Relaxed structures: Ru4IrNiAl6

In Ru4IrNiAl6, every Ru atom was replaced by Co, Cu or Ag. Each began in the structure of Ru4IrNiAl6, and the atoms and the lattice relaxed within its symmetry.

Ru4IrNiAl6 (P4mm), relaxed in PBEsol:
{"group": "P4mm", "cell": {"a": 2.974, "c": 17.612}, "sites": [["Al", "1a", 0, 0, 0.1732], ["Al", "1a", 0, 0, 0.3364], ["Al", "1a", 0, 0, 0.4975], ["Al", "1a", 0, 0, 0.6626], ["Al", "1a", 0, 0, 0.8316], ["Al", "1a", 0, 0, 0.9987], ["Ir", "1b", 0.5, 0.5, 0.0861], ["Ni", "1b", 0.5, 0.5, 0.4167], ["Ru", "1b", 0.5, 0.5, 0.2566], ["Ru", "1b", 0.5, 0.5, 0.5771], ["Ru", "1b", 0.5, 0.5, 0.7473], ["Ru", "1b", 0.5, 0.5, 0.9162]]}

Ru4IrNiAl6 (P4mm), relaxed in r2SCAN+rVV10:
{"group": "P4mm", "cell": {"a": 2.973, "c": 17.607}, "sites": [["Al", "1a", 0, 0, 0.1733], ["Al", "1a", 0, 0, 0.3361], ["Al", "1a", 0, 0, 0.4976], ["Al", "1a", 0, 0, 0.6624], ["Al", "1a", 0, 0, 0.8318], ["Al", "1a", 0, 0, 0.9989], ["Ir", "1b", 0.5, 0.5, 0.0863], ["Ni", "1b", 0.5, 0.5, 0.4166], ["Ru", "1b", 0.5, 0.5, 0.2567], ["Ru", "1b", 0.5, 0.5, 0.5768], ["Ru", "1b", 0.5, 0.5, 0.7472], ["Ru", "1b", 0.5, 0.5, 0.9164]]}

Co4IrNiAl6 (P4mm), spin-polarized, relaxed in PBEsol:
{"group": "P4mm", "cell": {"a": 2.872, "c": 17.061}, "sites": [["Al", "1a", 0, 0, 0.1749], ["Al", "1a", 0, 0, 0.3367], ["Al", "1a", 0, 0, 0.5028], ["Al", "1a", 0, 0, 0.6653], ["Al", "1a", 0, 0, 0.8288], ["Al", "1a", 0, 0, 0.9913], ["Co", "1b", 0.5, 0.5, 0.256], ["Co", "1b", 0.5, 0.5, 0.5834], ["Co", "1b", 0.5, 0.5, 0.7472], ["Co", "1b", 0.5, 0.5, 0.9106], ["Ir", "1b", 0.5, 0.5, 0.0829], ["Ni", "1b", 0.5, 0.5, 0.4199]]}

Co4IrNiAl6 (P4mm), spin-polarized, relaxed in r2SCAN+rVV10 (doubtful):
{"group": "P4mm", "cell": {"a": 2.877, "c": 17.042}, "sites": [["Al", "1a", 0, 0, 0.1745], ["Al", "1a", 0, 0, 0.3361], ["Al", "1a", 0, 0, 0.504], ["Al", "1a", 0, 0, 0.666], ["Al", "1a", 0, 0, 0.8287], ["Al", "1a", 0, 0, 0.9906], ["Co", "1b", 0.5, 0.5, 0.2557], ["Co", "1b", 0.5, 0.5, 0.5841], ["Co", "1b", 0.5, 0.5, 0.7475], ["Co", "1b", 0.5, 0.5, 0.9102], ["Ir", "1b", 0.5, 0.5, 0.0821], ["Ni", "1b", 0.5, 0.5, 0.4205]]}

Cu4IrNiAl6 (P4mm), relaxed in PBEsol:
{"group": "P4mm", "cell": {"a": 2.947, "c": 17.632}, "sites": [["Al", "1a", 0, 0, 0.172], ["Al", "1a", 0, 0, 0.3395], ["Al", "1a", 0, 0, 0.4945], ["Al", "1a", 0, 0, 0.6625], ["Al", "1a", 0, 0, 0.8318], ["Al", "1a", 0, 0, 0.9993], ["Cu", "1b", 0.5, 0.5, 0.2566], ["Cu", "1b", 0.5, 0.5, 0.5792], ["Cu", "1b", 0.5, 0.5, 0.7471], ["Cu", "1b", 0.5, 0.5, 0.9137], ["Ir", "1b", 0.5, 0.5, 0.0852], ["Ni", "1b", 0.5, 0.5, 0.4185]]}

Cu4IrNiAl6 (P4mm), relaxed in r2SCAN+rVV10:
{"group": "P4mm", "cell": {"a": 2.94, "c": 17.643}, "sites": [["Al", "1a", 0, 0, 0.172], ["Al", "1a", 0, 0, 0.3396], ["Al", "1a", 0, 0, 0.4946], ["Al", "1a", 0, 0, 0.6624], ["Al", "1a", 0, 0, 0.8318], ["Al", "1a", 0, 0, 0.9992], ["Cu", "1b", 0.5, 0.5, 0.2566], ["Cu", "1b", 0.5, 0.5, 0.5792], ["Cu", "1b", 0.5, 0.5, 0.7471], ["Cu", "1b", 0.5, 0.5, 0.9137], ["Ir", "1b", 0.5, 0.5, 0.0851], ["Ni", "1b", 0.5, 0.5, 0.4186]]}

Ag4IrNiAl6 (P4mm), relaxed in PBEsol:
{"group": "P4mm", "cell": {"a": 2.884, "c": 21.53}, "sites": [["Ag", "1b", 0.5, 0.5, 0.2573], ["Ag", "1b", 0.5, 0.5, 0.5656], ["Ag", "1b", 0.5, 0.5, 0.7458], ["Ag", "1b", 0.5, 0.5, 0.9274], ["Al", "1a", 0, 0, 0.0186], ["Al", "1a", 0, 0, 0.1666], ["Al", "1a", 0, 0, 0.3457], ["Al", "1a", 0, 0, 0.4764], ["Al", "1a", 0, 0, 0.6555], ["Al", "1a", 0, 0, 0.8373], ["Ir", "1b", 0.5, 0.5, 0.0931], ["Ni", "1b", 0.5, 0.5, 0.4106]]}

Ag4IrNiAl6 (P4mm), relaxed in r2SCAN+rVV10:
{"group": "P4mm", "cell": {"a": 2.876, "c": 21.727}, "sites": [["Ag", "1b", 0.5, 0.5, 0.2575], ["Ag", "1b", 0.5, 0.5, 0.5652], ["Ag", "1b", 0.5, 0.5, 0.7455], ["Ag", "1b", 0.5, 0.5, 0.9276], ["Al", "1a", 0, 0, 0.0195], ["Al", "1a", 0, 0, 0.1664], ["Al", "1a", 0, 0, 0.3463], ["Al", "1a", 0, 0, 0.4756], ["Al", "1a", 0, 0, 0.655], ["Al", "1a", 0, 0, 0.8373], ["Ir", "1b", 0.5, 0.5, 0.0936], ["Ni", "1b", 0.5, 0.5, 0.4103]]}

Cu4IrNiAl6 (P4mm), held on the lattice of Ru4IrNiAl6, relaxed in r2SCAN:
{"group": "P4mm", "cell": {"a": 2.98, "c": 17.642}, "sites": [["Al", "1a", 0, 0, 0.1716], ["Al", "1a", 0, 0, 0.3394], ["Al", "1a", 0, 0, 0.4943], ["Al", "1a", 0, 0, 0.6626], ["Al", "1a", 0, 0, 0.8321], ["Al", "1a", 0, 0, 0.9997], ["Cu", "1b", 0.5, 0.5, 0.2563], ["Cu", "1b", 0.5, 0.5, 0.5793], ["Cu", "1b", 0.5, 0.5, 0.7473], ["Cu", "1b", 0.5, 0.5, 0.9138], ["Ir", "1b", 0.5, 0.5, 0.085], ["Ni", "1b", 0.5, 0.5, 0.4185]]}

Cu4IrNiAl6 (P4mm), held on the lattice of Ru4IrNiAl6, relaxed in PBEsol:
{"group": "P4mm", "cell": {"a": 2.974, "c": 17.612}, "sites": [["Al", "1a", 0, 0, 0.1716], ["Al", "1a", 0, 0, 0.3393], ["Al", "1a", 0, 0, 0.4945], ["Al", "1a", 0, 0, 0.6627], ["Al", "1a", 0, 0, 0.832], ["Al", "1a", 0, 0, 0.9996], ["Cu", "1b", 0.5, 0.5, 0.2563], ["Cu", "1b", 0.5, 0.5, 0.5794], ["Cu", "1b", 0.5, 0.5, 0.7472], ["Cu", "1b", 0.5, 0.5, 0.9138], ["Ir", "1b", 0.5, 0.5, 0.085], ["Ni", "1b", 0.5, 0.5, 0.4185]]}

Cu4IrNiAl6 (P4mm), held on the lattice of Ru4IrNiAl6, relaxed in r2SCAN+rVV10:
{"group": "P4mm", "cell": {"a": 2.973, "c": 17.607}, "sites": [["Al", "1a", 0, 0, 0.1717], ["Al", "1a", 0, 0, 0.3394], ["Al", "1a", 0, 0, 0.4944], ["Al", "1a", 0, 0, 0.6626], ["Al", "1a", 0, 0, 0.8321], ["Al", "1a", 0, 0, 0.9996], ["Cu", "1b", 0.5, 0.5, 0.2562], ["Cu", "1b", 0.5, 0.5, 0.5793], ["Cu", "1b", 0.5, 0.5, 0.7473], ["Cu", "1b", 0.5, 0.5, 0.9139], ["Ir", "1b", 0.5, 0.5, 0.085], ["Ni", "1b", 0.5, 0.5, 0.4185]]}
